Relaxed structures: Ag2Te

The amount of Pb in Ag2Te was varied, by putting it in place of one Ag atom (8-fold site) in cells of 24 and 12 atoms. In each cell the atoms and the lattice relaxed.

Ag2Te (P21/c), relaxed in vdW-DF2 (SIESTA) (doubtful: it relaxed to a cell whose proportions differ from the given one's by over 8%):
{"group": "P2_1/c", "cell": {"a": 8.374, "b": 4.926, "c": 9.119, "beta": 118.82}, "sites": [["Ag", "4e", 0.0378, 0.043, 0.673], ["Ag", "4e", 0.3461, 0.652, 0.8653], ["Te", "4e", 0.2721, 0.1492, 0.0372]]}

Pb substituting for Ag (8-fold site) in Ag2Te (P21/c), 6.25% Pb, relaxed in r2SCAN (VASP):
24
Lattice="0.0608 9.0407 -0.1646 -4.8381 -0.174 7.8623 8.0948 4.5749 -0.1046" pbc="T T T"
Te 2.062 5.148 0.142
Te 2.165 9.707 0.082
Ag 4.776 10.654 0.933
Ag -0.431 6.201 1.113
Ag -0.463 1.598 1.183
Ag 4.603 6.067 1.156
Ag 6.26 12.989 2.321
Ag 1.092 8.386 2.522
Ag 6.196 8.591 2.522
Ag 1.028 3.86 2.603
Te 3.691 12.034 3.284
Te 3.645 7.515 3.59
Te -0.645 1.628 4.04
Te -0.293 6.129 4.007
Ag 2.237 5.093 4.983
Ag -2.921 0.287 5.177
Ag -2.747 4.961 5.152
Pb 2.158 9.88 5.154
Ag 3.785 7.088 6.46
Ag -1.32 7.179 6.54
Ag 3.946 11.893 6.51
Ag -1.416 2.716 6.635
Te 1.206 3.673 7.434
Te 1.195 8.025 7.574

Pb substituting for Ag (8-fold site) in Ag2Te (P21/c), 6.25% Pb, relaxed in PBEsol (VASP):
24
Lattice="0.0899 8.8386 -0.1627 -4.8249 -0.1857 7.7737 7.9744 4.4983 -0.1723" pbc="T T T"
Te 2.051 5.018 0.133
Te 2.196 9.479 0.104
Ag 4.763 10.45 0.856
Ag 4.568 5.947 1.117
Ag -0.384 6.056 1.086
Ag -0.441 1.538 1.164
Ag 6.191 12.697 2.253
Ag 6.093 8.414 2.413
Ag 0.992 3.774 2.545
Ag 1.082 8.219 2.494
Te 3.657 11.751 3.18
Te 3.581 7.298 3.463
Te -0.671 1.626 3.983
Te -0.294 6.007 3.966
Ag 2.195 4.962 4.897
Ag -2.903 0.31 5.117
Ag -2.771 4.858 5.059
Pb 2.122 9.648 5.074
Ag 3.673 6.976 6.336
Ag 3.817 11.693 6.354
Ag -1.472 2.625 6.521
Ag -1.373 6.99 6.454
Te 1.089 3.638 7.283
Te 1.114 7.841 7.41

Pb substituting for Ag (8-fold site) in Ag2Te (P21/c), 6.25% Pb, relaxed in vdW-DF2 (SIESTA):
24
Lattice="0.007 9.6866 -0.1533 -4.9738 -0.1391 8.2904 8.3766 4.8526 -0.0502" pbc="T T T"
Te 2.282 10.374 0.071
Te 2.255 5.437 0.321
Ag 4.874 11.579 1.037
Ag -0.463 1.667 1.207
Ag -0.514 6.572 1.277
Ag 4.735 6.701 1.328
Ag 6.319 13.955 2.369
Ag 0.973 8.97 2.544
Ag 0.875 4.074 2.774
Ag 6.194 9.356 2.756
Te 3.667 12.841 3.565
Te 3.635 8.182 3.892
Te -0.775 1.74 4.253
Te -0.338 6.636 4.302
Ag 2.31 5.525 5.069
Ag -3.011 9.719 5.335
Pb 2.065 10.666 5.467
Ag -2.789 5.276 5.6
Ag 4.029 7.372 6.765
Ag -1.206 7.792 6.947
Ag -1.339 3.033 7.018
Ag -4.132 7.612 7.201
Te 1.482 3.917 7.743
Te 1.419 8.64 8.101

Pb substituting for Ag (8-fold site) in Ag2Te (P21/c), 12.5% Pb, relaxed in r2SCAN (VASP):
12
Lattice="0.0627 -4.5101 0.2735 -8.0117 0.1043 -0.1377 -3.3757 0.5121 -8.2748" pbc="T T T"
Te -9.22 -3.361 -7.866
Ag -6.677 -2.442 -6.945
Ag -3.775 -2.411 -6.804
Ag -5.302 -0.134 -5.542
Ag -2.339 -0.094 -5.494
Te -7.884 -1.06 -4.626
Te -3.95 -2.404 -3.93
Pb -1.114 -3.348 -2.572
Ag -6.042 -4.029 -2.515
Ag -4.459 -1.692 -1.179
Ag -7.255 -1.666 -1.062
Te -1.921 -0.826 -0.161

Pb substituting for Ag (8-fold site) in Ag2Te (P21/c), 12.5% Pb, relaxed in PBEsol (VASP):
12
Lattice="0.0043 -4.4226 0.2403 -7.7939 0.0061 -0.0446 -3.185 0.4078 -8.1495" pbc="T T T"
Te -8.919 -3.471 -7.704
Ag -6.447 -2.481 -6.79
Ag -3.596 -2.417 -6.708
Ag -5.121 -0.175 -5.452
Ag -2.215 -0.133 -5.411
Te -7.608 -1.219 -4.501
Te -3.829 -2.415 -3.848
Ag -5.837 -4.083 -2.461
Pb -1.122 -3.379 -2.501
Ag -4.347 -1.793 -1.134
Ag -7.102 -1.693 -1.009
Te -1.909 -0.8 -0.16
